Relaxed structures: MgHgZnTe3

In MgHgZnTe3, a fraction x of the Hg atoms was replaced by Be. Every composition used one cell of 12 atoms with 2 of these sites, and the atoms and the lattice relaxed.

MgHgZnTe3 (Imm2), relaxed in HSE12s (our DFT code):
{"group": "Imm2", "cell": {"a": 4.508, "b": 4.52, "c": 19.211}, "sites": [["Hg", "2b", 0, 0.5, 0.4969], ["Mg", "2b", 0, 0.5, 0.1701], ["Te", "2a", 0, 0, 0.0858], ["Te", "2a", 0, 0, 0.4089], ["Te", "2a", 0, 0, 0.7559], ["Zn", "2b", 0, 0.5, 0.8326]]}

Mg2BeHgZn2Te6 (C2), relaxed in PBEsol (our DFT code):
{"group": "C2", "cell": {"a": 6.164, "b": 18.599, "c": 6.172, "beta": 90.11}, "sites": [["Be", "2a", 0, 0.4946, 0], ["Hg", "2b", 0, 0.9985, 0.5], ["Mg", "2a", 0, 0.1683, 0], ["Mg", "2b", 0, 0.6636, 0.5], ["Te", "4c", 0.2243, 0.575, 0.7804], ["Te", "4c", 0.2291, 0.4172, 0.2271], ["Te", "4c", 0.2482, 0.7575, 0.258], ["Zn", "2a", 0, 0.8364, 0], ["Zn", "2b", 0, 0.3392, 0.5]]}

Mg2BeHgZn2Te6 (C2), relaxed in SCAN+rVV10 (VASP):
{"group": "C2", "cell": {"a": 6.163, "b": 18.583, "c": 6.172, "beta": 90.09}, "sites": [["Be", "2a", 0, 0.4949, 0], ["Hg", "2b", 0, 0.998, 0.5], ["Mg", "2a", 0, 0.168, 0], ["Mg", "2b", 0, 0.6638, 0.5], ["Te", "4c", 0.226, 0.5754, 0.7781], ["Te", "4c", 0.2305, 0.4173, 0.228], ["Te", "4c", 0.249, 0.7572, 0.2581], ["Zn", "2a", 0, 0.8361, 0], ["Zn", "2b", 0, 0.3396, 0.5]]}

Mg2BeHgZn2Te6 (C2), relaxed in HSE12s (our DFT code):
{"group": "C2", "cell": {"a": 6.222, "b": 18.704, "c": 6.228, "beta": 90.09}, "sites": [["Be", "2a", 0, 0.4958, 0], ["Hg", "2b", 0, 0.9985, 0.5], ["Mg", "2a", 0, 0.1675, 0], ["Mg", "2b", 0, 0.6637, 0.5], ["Te", "4c", 0.225, 0.5757, 0.7786], ["Te", "4c", 0.2284, 0.4181, 0.2266], ["Te", "4c", 0.2488, 0.756, 0.2573], ["Zn", "2a", 0, 0.8362, 0], ["Zn", "2b", 0, 0.3388, 0.5]]}

MgBeZnTe3 (Imm2), relaxed in HSE06 (our DFT code):
{"group": "Imm2", "cell": {"a": 4.252, "b": 4.261, "c": 18.631}, "sites": [["Be", "2b", 0, 0.5, 0.5034], ["Mg", "2b", 0, 0.5, 0.8373], ["Te", "2a", 0, 0, 0.0744], ["Te", "2a", 0, 0, 0.4325], ["Te", "2a", 0, 0, 0.7435], ["Zn", "2b", 0, 0.5, 0.159]]}

MgBeZnTe3 (Imm2), relaxed in PBEsol (our DFT code):
{"group": "Imm2", "cell": {"a": 4.217, "b": 4.228, "c": 18.522}, "sites": [["Be", "2b", 0, 0.5, 0.504], ["Mg", "2b", 0, 0.5, 0.837], ["Te", "2a", 0, 0, 0.0751], ["Te", "2a", 0, 0, 0.4333], ["Te", "2a", 0, 0, 0.7421], ["Zn", "2b", 0, 0.5, 0.1586]]}

MgBeZnTe3 (Imm2), relaxed in r2SCAN (our DFT code):
{"group": "Imm2", "cell": {"a": 4.256, "b": 4.265, "c": 18.603}, "sites": [["Be", "2a", 0, 0, 0.5037], ["Mg", "2a", 0, 0, 0.8368], ["Te", "2b", 0, 0.5, 0.0754], ["Te", "2b", 0, 0.5, 0.4321], ["Te", "2b", 0, 0.5, 0.7429], ["Zn", "2a", 0, 0, 0.1591]]}

MgBeZnTe3 (Imm2), relaxed in HSE12s (our DFT code):
{"group": "Imm2", "cell": {"a": 4.253, "b": 4.262, "c": 18.631}, "sites": [["Be", "2a", 0, 0, 0.5033], ["Mg", "2a", 0, 0, 0.8373], ["Te", "2b", 0, 0.5, 0.0743], ["Te", "2b", 0, 0.5, 0.4324], ["Te", "2b", 0, 0.5, 0.7437], ["Zn", "2a", 0, 0, 0.159]]}
